Relaxed structures: BaPbO3

In BaPbO3, a fraction x of the Pb atoms was replaced by Zr. Every composition used one cell of 10 atoms with 2 of these sites, and the atoms and the lattice relaxed.

BaPbO3 (I4/mcm), relaxed in PBEsol (VASP):
{"group": "I4/mcm", "cell": {"a": 5.987, "c": 8.723}, "sites": [["Ba", "4b", 0, 0.5, 0.25], ["O", "4a", 0, 0, 0.25], ["O", "8h", 0.1942, 0.3058, 0.5], ["Pb", "4c", 0, 0, 0]]}

BaPbO3 (I4/mcm), relaxed in r2SCAN+rVV10 (VASP):
{"group": "I4/mcm", "cell": {"a": 5.998, "c": 8.701}, "sites": [["Ba", "4b", 0, 0.5, 0.25], ["O", "4a", 0, 0, 0.25], ["O", "8h", 0.2003, 0.2997, 0.5], ["Pb", "4c", 0, 0, 0]]}
